Relaxed structures: HgWO4

In HgWO4, one Hg atom in 4 was replaced by Al, Zn or Ga. All runs used one cell of 24 atoms, in which the atoms and the lattice relaxed.

HgWO4 (C2/c), relaxed in r2SCAN:
{"group": "C2/c", "cell": {"a": 11.383, "b": 6.07, "c": 5.146, "beta": 112.59}, "sites": [["Hg", "4c", 0.25, 0.25, 0], ["O", "8f", 0.0959, 0.0923, 0.0293], ["O", "8f", 0.1155, 0.3647, 0.4727], ["W", "4e", 0, 0.1879, 0.25]]}

HgWO4 (C2/c), relaxed in PBEsol:
{"group": "C2/c", "cell": {"a": 11.329, "b": 6.057, "c": 5.145, "beta": 112.97}, "sites": [["Hg", "4c", 0.25, 0.25, 0], ["O", "8f", 0.0961, 0.0919, 0.029], ["O", "8f", 0.1166, 0.3655, 0.4748], ["W", "4e", 0, 0.1872, 0.25]]}

HgWO4 (C2/c), relaxed in r2SCAN+D3(BJ):
{"group": "C2/c", "cell": {"a": 11.393, "b": 6.006, "c": 5.127, "beta": 112.91}, "sites": [["Hg", "4c", 0.25, 0.25, 0], ["O", "8f", 0.0961, 0.0921, 0.0307], ["O", "8f", 0.1157, 0.3684, 0.4752], ["W", "4e", 0, 0.1894, 0.25]]}

Al substituting for Hg in HgWO4 (C2/c), 1 in 4, relaxed in r2SCAN:
24
Lattice="-0.1019 -5.961 0.0554 -5.6513 2.8843 0.1045 -1.4614 -2.9199 -9.065" pbc="T T T"
O -6.054 -5.346 -8.801
W -1.991 -7.638 -7.925
O -4.063 -4.514 -7.262
O -6.773 -3.6 -6.863
O -3.409 -2.001 -6.782
O -1.485 -3.326 -6.588
Hg -5.277 -1.244 -6.621
W -3.182 -3.9 -5.793
O -2.586 -5.305 -4.988
O -4.691 -3.467 -4.713
Hg -0.764 -1.454 -4.522
O -2.545 -2.611 -4.187
O -4.82 -0.861 -4.005
W -4.062 -2.151 -3.126
Hg -1.914 -4.783 -2.281
O -5.703 -2.765 -2.246
O -3.775 -3.965 -2.084
O -0.36 -2.381 -2.017
O -3.201 -1.336 -1.747
W -5.173 1.624 -0.936
O -1.088 -0.628 -0.097
O -4.079 0.475 0.034
O -1.452 -3.727 0.051
Al -3.126 -1.171 0.079

Al substituting for Hg in HgWO4 (C2/c), 1 in 4, relaxed in PBEsol:
24
Lattice="-0.0818 -5.9413 0.0523 -5.6373 2.8937 0.1131 -1.4341 -2.9104 -9.0499" pbc="T T T"
O -6.006 -5.324 -8.803
W -1.946 -7.62 -7.918
O -4.023 -4.519 -7.234
O -6.689 -3.589 -6.836
O -3.381 -2.007 -6.772
O -1.455 -3.322 -6.581
Hg -5.243 -1.244 -6.606
W -3.139 -3.892 -5.771
O -2.521 -5.295 -4.964
O -4.652 -3.467 -4.677
Hg -0.745 -1.462 -4.522
O -2.518 -2.579 -4.202
O -4.824 -0.843 -4.009
W -4.042 -2.127 -3.129
Hg -1.886 -4.739 -2.255
O -5.679 -2.736 -2.244
O -3.745 -3.922 -2.074
O -0.377 -2.352 -2.018
O -3.185 -1.303 -1.754
W -5.154 1.654 -0.92
O -1.103 -0.61 -0.084
O -4.064 0.491 0.034
O -1.435 -3.687 0.064
Al -3.08 -1.149 0.079

Al substituting for Hg in HgWO4 (C2/c), 1 in 4, relaxed in r2SCAN+D3(BJ):
24
Lattice="-0.0941 -5.8936 0.0536 -5.648 2.8591 0.1073 -1.4524 -2.8878 -9.0467" pbc="T T T"
O -6.043 -5.285 -8.794
W -1.983 -7.543 -7.915
O -4.055 -4.488 -7.239
O -6.748 -3.543 -6.846
O -3.398 -1.973 -6.766
O -1.48 -3.295 -6.577
Hg -5.264 -1.219 -6.61
W -3.168 -3.867 -5.777
O -2.578 -5.271 -4.963
O -4.682 -3.424 -4.703
Hg -0.752 -1.45 -4.511
O -2.532 -2.579 -4.18
O -4.808 -0.817 -4.005
W -4.055 -2.112 -3.127
Hg -1.91 -4.731 -2.282
O -5.694 -2.719 -2.244
O -3.77 -3.925 -2.086
O -0.363 -2.369 -2.003
O -3.185 -1.308 -1.75
W -5.164 1.614 -0.925
O -1.1 -0.613 -0.091
O -4.064 0.474 0.042
O -1.46 -3.648 0.063
Al -3.094 -1.164 0.077

Zn substituting for Hg in HgWO4 (C2/c), 1 in 4, relaxed in r2SCAN:
{"group": "P-1", "cell": {"a": 6.039, "b": 6.386, "c": 9.799, "alpha": 89.19, "beta": 72.54, "gamma": 61.86}, "sites": [["Hg", "1b", 0, 0, 0.5], ["Hg", "2i", 0.23, 0.2578, 0.7484], ["O", "2i", 0.1866, 0.8116, 0.012], ["O", "2i", 0.2072, 0.5852, 0.7628], ["O", "2i", 0.2429, 0.934, 0.7292], ["O", "2i", 0.2523, 0.2738, 0.4712], ["O", "2i", 0.2526, 0.2437, 0.0057], ["O", "2i", 0.2651, 0.9937, 0.2352], ["O", "2i", 0.3182, 0.4884, 0.2241], ["O", "2i", 0.3412, 0.679, 0.4742], ["W", "2i", 0.0841, 0.112, 0.1181], ["W", "2i", 0.4545, 0.3779, 0.3627], ["Zn", "1e", 0.5, 0.5, 0]]}

Zn substituting for Hg in HgWO4 (C2/c), 1 in 4, relaxed in PBEsol:
{"group": "P-1", "cell": {"a": 6.017, "b": 6.361, "c": 9.759, "alpha": 88.98, "beta": 72.51, "gamma": 62.0}, "sites": [["Hg", "1b", 0, 0, 0.5], ["Hg", "2i", 0.2306, 0.2574, 0.7488], ["O", "2i", 0.1863, 0.8116, 0.0109], ["O", "2i", 0.2068, 0.585, 0.7621], ["O", "2i", 0.243, 0.9341, 0.7296], ["O", "2i", 0.2507, 0.2725, 0.4718], ["O", "2i", 0.254, 0.2455, 0.0053], ["O", "2i", 0.2653, 0.9912, 0.236], ["O", "2i", 0.3186, 0.4894, 0.2229], ["O", "2i", 0.3406, 0.6796, 0.4751], ["W", "2i", 0.0832, 0.1123, 0.1178], ["W", "2i", 0.4548, 0.3779, 0.3631], ["Zn", "1e", 0.5, 0.5, 0]]}

Zn substituting for Hg in HgWO4 (C2/c), 1 in 4, relaxed in r2SCAN+D3(BJ):
{"group": "P-1", "cell": {"a": 5.959, "b": 6.365, "c": 9.756, "alpha": 89.18, "beta": 72.44, "gamma": 62.36}, "sites": [["Hg", "1b", 0, 0, 0.5], ["Hg", "2i", 0.2289, 0.2579, 0.7484], ["O", "2i", 0.1862, 0.8124, 0.0119], ["O", "2i", 0.2052, 0.5858, 0.7629], ["O", "2i", 0.2446, 0.9326, 0.729], ["O", "2i", 0.2469, 0.2737, 0.4728], ["O", "2i", 0.2571, 0.2462, 0.0053], ["O", "2i", 0.2677, 0.9939, 0.2357], ["O", "2i", 0.3149, 0.4901, 0.2242], ["O", "2i", 0.3418, 0.6786, 0.474], ["W", "2i", 0.0859, 0.1125, 0.1177], ["W", "2i", 0.4527, 0.3782, 0.3632], ["Zn", "1e", 0.5, 0.5, 0]]}

Ga substituting for Hg in HgWO4 (C2/c), 1 in 4, relaxed in r2SCAN:
24
Lattice="-0.0963 -5.9746 0.048 -5.673 2.8975 0.0925 -1.4917 -2.9366 -9.1042" pbc="T T T"
Ga -4.591 -4.121 -9.029
O -6.132 -5.396 -8.854
W -2.037 -7.674 -7.963
O -4.086 -4.61 -7.232
O -6.828 -3.635 -6.909
O -3.467 -2.056 -6.842
Hg -5.329 -1.267 -6.669
O -1.516 -3.35 -6.613
W -3.192 -3.929 -5.797
O -2.575 -5.309 -4.961
O -4.714 -3.49 -4.727
Hg -0.776 -1.472 -4.542
O -2.58 -2.592 -4.236
O -4.881 -0.864 -4.073
W -4.108 -2.136 -3.179
Hg -1.924 -4.76 -2.285
O -5.74 -2.748 -2.282
O -3.786 -3.932 -2.1
O -0.366 -2.366 -2.031
O -3.228 -1.286 -1.834
W -5.194 1.655 -0.963
O -1.09 -0.617 -0.094
O -4.119 0.53 0.029
O -1.452 -3.733 0.051

Ga substituting for Hg in HgWO4 (C2/c), 1 in 4, relaxed in PBEsol:
24
Lattice="-0.0848 -5.9609 0.0453 -5.6629 2.9017 0.1037 -1.4658 -2.9313 -9.0803" pbc="T T T"
Ga -4.551 -4.101 -8.999
O -6.094 -5.385 -8.838
W -2.004 -7.668 -7.944
O -4.051 -4.619 -7.201
O -6.761 -3.636 -6.87
O -3.445 -2.065 -6.822
O -1.489 -3.351 -6.596
Hg -5.301 -1.274 -6.644
W -3.157 -3.926 -5.77
O -2.522 -5.304 -4.932
O -4.684 -3.496 -4.691
Hg -0.759 -1.477 -4.54
O -2.558 -2.57 -4.241
O -4.886 -0.855 -4.073
W -4.092 -2.122 -3.175
Hg -1.903 -4.727 -2.261
O -5.722 -2.726 -2.273
O -3.764 -3.9 -2.088
O -0.381 -2.341 -2.036
O -3.216 -1.259 -1.835
W -5.18 1.677 -0.948
O -1.089 -0.6 -0.081
O -4.112 0.538 0.036
O -1.442 -3.707 0.058

Ga substituting for Hg in HgWO4 (C2/c), 1 in 4, relaxed in r2SCAN+D3(BJ):
24
Lattice="-0.0945 -5.907 0.0442 -5.6725 2.8664 0.0973 -1.4852 -2.9086 -9.0811" pbc="T T T"
Ga -4.567 -4.096 -9.005
O -6.13 -5.34 -8.839
W -2.039 -7.583 -7.95
O -4.084 -4.587 -7.205
O -6.819 -3.584 -6.889
O -3.462 -2.031 -6.821
Hg -5.322 -1.248 -6.652
O -1.516 -3.322 -6.599
W -3.184 -3.899 -5.778
O -2.573 -5.276 -4.931
O -4.711 -3.45 -4.717
Hg -0.766 -1.466 -4.531
O -2.572 -2.566 -4.224
O -4.869 -0.824 -4.073
W -4.105 -2.101 -3.178
Hg -1.924 -4.712 -2.287
O -5.735 -2.707 -2.279
O -3.787 -3.897 -2.101
O -0.368 -2.358 -2.02
O -3.214 -1.262 -1.833
W -5.188 1.635 -0.953
O -1.094 -0.605 -0.09
O -4.111 0.52 0.039
O -1.469 -3.659 0.056
